Relaxed structures: Pb2SSe

Biaxial strain was applied to Pb2SSe in the (110) plane. Positive strain is tensile. Indices refer to the conventional cell of the ordered crystal (P4/mmm). On the cubic axes of the simpler crystal in which S and Se aren't told apart, (110) is of the type {100}. The atoms and the rest of the lattice relaxed, so that the only stress is the imposed one.

Pb2SSe (P4/mmm), -2.4% biaxial strain in the (110) plane, relaxed in LDA (Quantum ESPRESSO):
{"group": "Cmmm", "cell": {"a": 5.801, "b": 5.969, "c": 5.797}, "sites": [["Pb", "2a", 0, 0, 0], ["Pb", "2c", 0, 0.5, 0.5], ["S", "2d", 0, 0, 0.5], ["Se", "2b", 0, 0.5, 0]]}

Pb2SSe (P4/mmm), -1.2% biaxial strain in the (110) plane, relaxed in LDA (Quantum ESPRESSO):
{"group": "Cmmm", "cell": {"a": 5.873, "b": 5.957, "c": 5.868}, "sites": [["Pb", "2a", 0, 0, 0], ["Pb", "2c", 0, 0.5, 0.5], ["S", "2d", 0, 0, 0.5], ["Se", "2b", 0, 0.5, 0]]}

Pb2SSe (P4/mmm), +1.2% biaxial strain in the (110) plane, relaxed in LDA (Quantum ESPRESSO):
{"group": "Cmmm", "cell": {"a": 5.932, "b": 6.015, "c": 6.011}, "sites": [["Pb", "2a", 0, 0, 0], ["Pb", "2c", 0, 0.5, 0.5], ["S", "2d", 0, 0, 0.5], ["Se", "2b", 0, 0.5, 0]]}

Pb2SSe (P4/mmm), +2.4% biaxial strain in the (110) plane, relaxed in LDA (Quantum ESPRESSO):
{"group": "Cmmm", "cell": {"a": 5.92, "b": 6.087, "c": 6.082}, "sites": [["Pb", "2a", 0, 0, 0], ["Pb", "2c", 0, 0.5, 0.5], ["S", "2d", 0, 0, 0.5], ["Se", "2b", 0, 0.5, 0]]}

Pb2SSe (P4/mmm), +2.4% biaxial strain in the (110) plane, other dimensions held, relaxed in LDA (Quantum ESPRESSO):
{"group": "Cmmm", "cell": {"a": 5.944, "b": 6.087, "c": 6.082}, "sites": [["Pb", "2a", 0, 0, 0], ["Pb", "2c", 0, 0.5, 0.5], ["S", "2d", 0, 0, 0.5], ["Se", "2b", 0, 0.5, 0]]}
